Relaxed structures: Sr2Ag4ZnAl3

In Sr2Ag4ZnAl3, one Al atom in 12 (4-fold site) was replaced by Ge or Tl. All runs used one cell of 40 atoms, in which the atoms and the lattice relaxed.

Sr2Ag4ZnAl3 (P-4m2), relaxed in r2SCAN:
{"group": "P-4m2", "cell": {"a": 4.567, "c": 10.549}, "sites": [["Ag", "1a", 0, 0, 0], ["Ag", "1b", 0.5, 0.5, 0], ["Ag", "2g", 0, 0.5, 0.6279], ["Al", "1d", 0, 0, 0.5], ["Al", "2g", 0, 0.5, 0.8763], ["Sr", "2g", 0, 0.5, 0.2513], ["Zn", "1c", 0.5, 0.5, 0.5]]}

Sr2Ag4ZnAl3 (P-4m2), relaxed in PBEsol:
{"group": "P-4m2", "cell": {"a": 4.514, "c": 10.496}, "sites": [["Ag", "1a", 0, 0, 0], ["Ag", "1b", 0.5, 0.5, 0], ["Ag", "2g", 0, 0.5, 0.6286], ["Al", "1d", 0, 0, 0.5], ["Al", "2g", 0, 0.5, 0.875], ["Sr", "2g", 0, 0.5, 0.2518], ["Zn", "1c", 0.5, 0.5, 0.5]]}

Sr2Ag4ZnAl3 (P-4m2), relaxed in HSE06:
{"group": "P-4m2", "cell": {"a": 4.625, "c": 10.505}, "sites": [["Ag", "1a", 0, 0, 0], ["Ag", "1b", 0.5, 0.5, 0], ["Ag", "2g", 0, 0.5, 0.6285], ["Al", "1d", 0, 0, 0.5], ["Al", "2g", 0, 0.5, 0.8782], ["Sr", "2g", 0, 0.5, 0.2507], ["Zn", "1c", 0.5, 0.5, 0.5]]}

Sr2Ag4ZnAl3 (P-4m2), relaxed in HISS:
{"group": "P-4m2", "cell": {"a": 4.699, "c": 10.171}, "sites": [["Ag", "1a", 0, 0, 0], ["Ag", "1b", 0.5, 0.5, 0], ["Ag", "2g", 0, 0.5, 0.6253], ["Al", "1d", 0, 0, 0.5], ["Al", "2g", 0, 0.5, 0.8811], ["Sr", "2g", 0, 0.5, 0.2505], ["Zn", "1c", 0.5, 0.5, 0.5]]}

Ge substituting for Al (4-fold site) in Sr2Ag4ZnAl3 (P-4m2), 1 in 12, relaxed in r2SCAN:
{"group": "I-4m2", "cell": {"a": 9.134, "c": 21.071}, "sites": [["Ag", "2c", 0, 0.5, 0.25], ["Ag", "2d", 0, 0.5, 0.75], ["Ag", "4e", 0, 0, 0.2486], ["Ag", "8h", 0.25, 0.25, 0.25], ["Ag", "8i", 0, 0.2508, 0.5657], ["Ag", "8i", 0, 0.2518, 0.0626], ["Al", "2b", 0, 0, 0.5], ["Al", "4f", 0, 0.5, 0.5], ["Al", "8i", 0, 0.2504, 0.689], ["Al", "8i", 0, 0.2516, 0.1878], ["Ge", "2a", 0, 0, 0], ["Sr", "8i", 0, 0.2452, 0.8782], ["Sr", "8i", 0, 0.2502, 0.3751], ["Zn", "8g", 0.244, 0.244, 0.5]]}

Ge substituting for Al (4-fold site) in Sr2Ag4ZnAl3 (P-4m2), 1 in 12, relaxed in PBEsol:
{"group": "I-4m2", "cell": {"a": 9.037, "c": 20.923}, "sites": [["Ag", "2c", 0, 0.5, 0.25], ["Ag", "2d", 0, 0.5, 0.75], ["Ag", "4e", 0, 0, 0.2487], ["Ag", "8h", 0.2497, 0.2503, 0.25], ["Ag", "8i", 0, 0.2508, 0.5657], ["Ag", "8i", 0, 0.2511, 0.0629], ["Al", "2b", 0, 0, 0.5], ["Al", "4f", 0, 0.5, 0.0001], ["Al", "8i", 0, 0.2503, 0.6884], ["Al", "8i", 0, 0.2515, 0.1871], ["Ge", "2a", 0, 0, 0], ["Sr", "8i", 0, 0.2459, 0.8781], ["Sr", "8i", 0, 0.2503, 0.3755], ["Zn", "8g", 0.2452, 0.2452, 0.5]]}

Ge substituting for Al (4-fold site) in Sr2Ag4ZnAl3 (P-4m2), 1 in 12, relaxed in HSE06:
{"group": "I-4m2", "cell": {"a": 9.222, "c": 21.103}, "sites": [["Ag", "2c", 0, 0.5, 0.25], ["Ag", "2d", 0, 0.5, 0.75], ["Ag", "4e", 0, 0, 0.2486], ["Ag", "8h", 0.2498, 0.2502, 0.75], ["Ag", "8i", 0, 0.2512, 0.5664], ["Ag", "8i", 0, 0.2515, 0.0635], ["Al", "2b", 0, 0, 0.5], ["Al", "4f", 0, 0.5, 0.0002], ["Al", "8i", 0, 0.2502, 0.6899], ["Al", "8i", 0, 0.2519, 0.1891], ["Ge", "2a", 0, 0, 0], ["Sr", "8i", 0, 0.2447, 0.8779], ["Sr", "8i", 0, 0.2501, 0.3748], ["Zn", "8g", 0.2447, 0.2447, 0.5]]}

Tl substituting for Al (4-fold site) in Sr2Ag4ZnAl3 (P-4m2), 1 in 12, relaxed in r2SCAN:
{"group": "I-4m2", "cell": {"a": 9.163, "c": 21.23}, "sites": [["Ag", "2c", 0, 0.5, 0.25], ["Ag", "2d", 0, 0.5, 0.75], ["Ag", "4e", 0, 0, 0.2501], ["Ag", "8h", 0.2494, 0.2506, 0.75], ["Ag", "8i", 0, 0.2493, 0.5655], ["Ag", "8i", 0, 0.266, 0.0674], ["Al", "2b", 0, 0, 0.5], ["Al", "4f", 0, 0.5, 0.5027], ["Al", "8i", 0, 0.2496, 0.1899], ["Al", "8i", 0, 0.2501, 0.6888], ["Sr", "8i", 0, 0.2485, 0.3748], ["Sr", "8i", 0, 0.2503, 0.8748], ["Tl", "2a", 0, 0, 0], ["Zn", "8g", 0.2461, 0.2461, 0.5]]}

Tl substituting for Al (4-fold site) in Sr2Ag4ZnAl3 (P-4m2), 1 in 12, relaxed in PBEsol:
{"group": "I-4m2", "cell": {"a": 9.038, "c": 21.191}, "sites": [["Ag", "2c", 0, 0.5, 0.25], ["Ag", "2d", 0, 0.5, 0.75], ["Ag", "4e", 0, 0, 0.2502], ["Ag", "8h", 0.2493, 0.2507, 0.75], ["Ag", "8i", 0, 0.2494, 0.5658], ["Ag", "8i", 0, 0.2659, 0.068], ["Al", "2b", 0, 0, 0.5], ["Al", "4f", 0, 0.5, 0.5027], ["Al", "8i", 0, 0.2494, 0.1893], ["Al", "8i", 0, 0.2502, 0.688], ["Sr", "8i", 0, 0.2483, 0.3751], ["Sr", "8i", 0, 0.2501, 0.875], ["Tl", "2a", 0, 0, 0], ["Zn", "8g", 0.2471, 0.2471, 0.5]]}

Tl substituting for Al (4-fold site) in Sr2Ag4ZnAl3 (P-4m2), 1 in 12, relaxed in HSE06:
{"group": "I-4m2", "cell": {"a": 9.289, "c": 21.117}, "sites": [["Ag", "2c", 0, 0.5, 0.25], ["Ag", "2d", 0, 0.5, 0.75], ["Ag", "4e", 0, 0, 0.2502], ["Ag", "8h", 0.2495, 0.2505, 0.75], ["Ag", "8i", 0, 0.2494, 0.5657], ["Ag", "8i", 0, 0.2662, 0.0681], ["Al", "2b", 0, 0, 0.5], ["Al", "4f", 0, 0.5, 0.5027], ["Al", "8i", 0, 0.2495, 0.1912], ["Al", "8i", 0, 0.2502, 0.6899], ["Sr", "8i", 0, 0.2481, 0.3746], ["Sr", "8i", 0, 0.2507, 0.8743], ["Tl", "2a", 0, 0, 0], ["Zn", "8g", 0.247, 0.247, 0.5]]}

Tl substituting for Al (4-fold site) in Sr2Ag4ZnAl3 (P-4m2), 1 in 12, relaxed in HISS:
{"group": "I-4m2", "cell": {"a": 9.334, "c": 20.915}, "sites": [["Ag", "2c", 0, 0.5, 0.25], ["Ag", "2d", 0, 0.5, 0.75], ["Ag", "4e", 0, 0, 0.2501], ["Ag", "8h", 0.2494, 0.2506, 0.75], ["Ag", "8i", 0, 0.2494, 0.5652], ["Ag", "8i", 0, 0.2654, 0.0677], ["Al", "2b", 0, 0, 0.5], ["Al", "4f", 0, 0.5, 0.5026], ["Al", "8i", 0, 0.2497, 0.1918], ["Al", "8i", 0, 0.2501, 0.6904], ["Sr", "8i", 0, 0.2483, 0.3748], ["Sr", "8i", 0, 0.2507, 0.8744], ["Tl", "2a", 0, 0, 0], ["Zn", "8g", 0.2471, 0.2471, 0.5]]}
